Relaxed structures: BaMoO4

Biaxial strain was applied to BaMoO4 in the (001) plane. Positive strain is tensile. The atoms and the rest of the lattice relaxed, so that the only stress is the imposed one.

BaMoO4 (I41/a), relaxed in vdW-DF (SIESTA):
{"group": "I4_1/a", "origin": 2, "cell": {"a": 5.71, "c": 13.271}, "sites": [["Ba", "4b", 0, 0.25, 0.625], ["Mo", "4a", 0, 0.25, 0.125], ["O", "16f", 0.1119, 0.4877, 0.2007]]}

BaMoO4 (I41/a), -1.5% biaxial strain in the (001) plane, relaxed in r2SCAN (our DFT code):
{"group": "I4_1/a", "origin": 2, "cell": {"a": 5.532, "c": 12.961}, "sites": [["Ba", "4b", 0, 0.25, 0.625], ["Mo", "4a", 0, 0.25, 0.125], ["O", "16f", 0.1192, 0.4862, 0.2018]]}

BaMoO4 (I41/a), -1.5% biaxial strain in the (001) plane, relaxed in vdW-DF3-opt1 (Quantum ESPRESSO):
{"group": "I4_1/a", "origin": 2, "cell": {"a": 5.489, "c": 12.838}, "sites": [["Ba", "4b", 0, 0.25, 0.625], ["Mo", "4a", 0, 0.25, 0.125], ["O", "16f", 0.1229, 0.4875, 0.2029]]}

BaMoO4 (I41/a), -1.5% biaxial strain in the (001) plane, relaxed in vdW-DF (SIESTA):
{"group": "I4_1/a", "origin": 2, "cell": {"a": 5.625, "c": 13.463}, "sites": [["Ba", "4b", 0, 0.25, 0.625], ["Mo", "4a", 0, 0.25, 0.125], ["O", "16f", 0.1113, 0.491, 0.2001]]}

BaMoO4 (I41/a), -0.75% biaxial strain in the (001) plane, relaxed in r2SCAN (our DFT code):
{"group": "I4_1/a", "origin": 2, "cell": {"a": 5.574, "c": 12.857}, "sites": [["Ba", "4b", 0, 0.25, 0.625], ["Mo", "4a", 0, 0.25, 0.125], ["O", "16f", 0.1201, 0.4842, 0.2021]]}

BaMoO4 (I41/a), -0.75% biaxial strain in the (001) plane, relaxed in PBEsol (our DFT code):
{"group": "I4_1/a", "origin": 2, "cell": {"a": 5.533, "c": 12.737}, "sites": [["Ba", "4b", 0, 0.25, 0.625], ["Mo", "4a", 0, 0.25, 0.125], ["O", "16f", 0.123, 0.4852, 0.2029]]}

BaMoO4 (I41/a), -0.75% biaxial strain in the (001) plane, relaxed in vdW-DF3-opt1 (Quantum ESPRESSO):
{"group": "I4_1/a", "origin": 2, "cell": {"a": 5.531, "c": 12.731}, "sites": [["Ba", "4b", 0, 0.25, 0.625], ["Mo", "4a", 0, 0.25, 0.125], ["O", "16f", 0.1241, 0.4854, 0.2033]]}

BaMoO4 (I41/a), -0.75% biaxial strain in the (001) plane, relaxed in vdW-DF (SIESTA):
{"group": "I4_1/a", "origin": 2, "cell": {"a": 5.668, "c": 13.364}, "sites": [["Ba", "4b", 0, 0.25, 0.625], ["Mo", "4a", 0, 0.25, 0.125], ["O", "16f", 0.1117, 0.4893, 0.2004]]}

BaMoO4 (I41/a), +0.75% biaxial strain in the (001) plane, relaxed in r2SCAN (our DFT code):
{"group": "I4_1/a", "origin": 2, "cell": {"a": 5.658, "c": 12.657}, "sites": [["Ba", "4b", 0, 0.25, 0.625], ["Mo", "4a", 0, 0.25, 0.125], ["O", "16f", 0.1212, 0.4804, 0.2029]]}

BaMoO4 (I41/a), +0.75% biaxial strain in the (001) plane, relaxed in PBEsol (our DFT code):
{"group": "I4_1/a", "origin": 2, "cell": {"a": 5.616, "c": 12.535}, "sites": [["Ba", "4b", 0, 0.25, 0.625], ["Mo", "4a", 0, 0.25, 0.125], ["O", "16f", 0.1239, 0.4815, 0.2037]]}

BaMoO4 (I41/a), +0.75% biaxial strain in the (001) plane, relaxed in vdW-DF3-opt1 (Quantum ESPRESSO):
{"group": "I4_1/a", "origin": 2, "cell": {"a": 5.615, "c": 12.525}, "sites": [["Ba", "4b", 0, 0.25, 0.625], ["Mo", "4a", 0, 0.25, 0.125], ["O", "16f", 0.1257, 0.4815, 0.2041]]}

BaMoO4 (I41/a), +0.75% biaxial strain in the (001) plane, relaxed in vdW-DF (SIESTA):
{"group": "I4_1/a", "origin": 2, "cell": {"a": 5.753, "c": 13.178}, "sites": [["Ba", "4b", 0, 0.25, 0.625], ["Mo", "4a", 0, 0.25, 0.125], ["O", "16f", 0.1117, 0.4862, 0.201]]}

BaMoO4 (I41/a), +1.5% biaxial strain in the (001) plane, relaxed in r2SCAN (our DFT code):
{"group": "I4_1/a", "origin": 2, "cell": {"a": 5.7, "c": 12.561}, "sites": [["Ba", "4b", 0, 0.25, 0.625], ["Mo", "4a", 0, 0.25, 0.125], ["O", "16f", 0.1213, 0.4788, 0.2034]]}

BaMoO4 (I41/a), +1.5% biaxial strain in the (001) plane, relaxed in vdW-DF3-opt1 (Quantum ESPRESSO):
{"group": "I4_1/a", "origin": 2, "cell": {"a": 5.657, "c": 12.426}, "sites": [["Ba", "4b", 0, 0.25, 0.625], ["Mo", "4a", 0, 0.25, 0.125], ["O", "16f", 0.126, 0.4797, 0.2045]]}

BaMoO4 (I41/a), +1.5% biaxial strain in the (001) plane, relaxed in vdW-DF (SIESTA):
{"group": "I4_1/a", "origin": 2, "cell": {"a": 5.796, "c": 13.085}, "sites": [["Ba", "4b", 0, 0.25, 0.625], ["Mo", "4a", 0, 0.25, 0.125], ["O", "16f", 0.1114, 0.4848, 0.2014]]}

BaMoO4 (I41/a), +1.5% biaxial strain in the (001) plane, other dimensions held, relaxed in r2SCAN (our DFT code):
{"group": "I4_1/a", "origin": 2, "cell": {"a": 5.7, "c": 12.755}, "sites": [["Ba", "4b", 0, 0.25, 0.625], ["Mo", "4a", 0, 0.25, 0.125], ["O", "16f", 0.1182, 0.4803, 0.2023]]}

BaMoO4 (I41/a), +1.5% biaxial strain in the (001) plane, other dimensions held, relaxed in PBEsol (our DFT code):
{"group": "I4_1/a", "origin": 2, "cell": {"a": 5.658, "c": 12.635}, "sites": [["Ba", "4b", 0, 0.25, 0.625], ["Mo", "4a", 0, 0.25, 0.125], ["O", "16f", 0.1208, 0.4815, 0.2031]]}

BaMoO4 (I41/a), +1.5% biaxial strain in the (001) plane, other dimensions held, relaxed in vdW-DF3-opt1 (Quantum ESPRESSO):
{"group": "I4_1/a", "origin": 2, "cell": {"a": 5.657, "c": 12.627}, "sites": [["Ba", "4b", 0, 0.25, 0.625], ["Mo", "4a", 0, 0.25, 0.125], ["O", "16f", 0.1225, 0.4815, 0.2034]]}

BaMoO4 (I41/a), +1.5% biaxial strain in the (001) plane, other dimensions held, relaxed in vdW-DF (SIESTA):
{"group": "I4_1/a", "origin": 2, "cell": {"a": 5.796, "c": 13.269}, "sites": [["Ba", "4b", 0, 0.25, 0.625], ["Mo", "4a", 0, 0.25, 0.125], ["O", "16f", 0.1095, 0.4856, 0.2005]]}
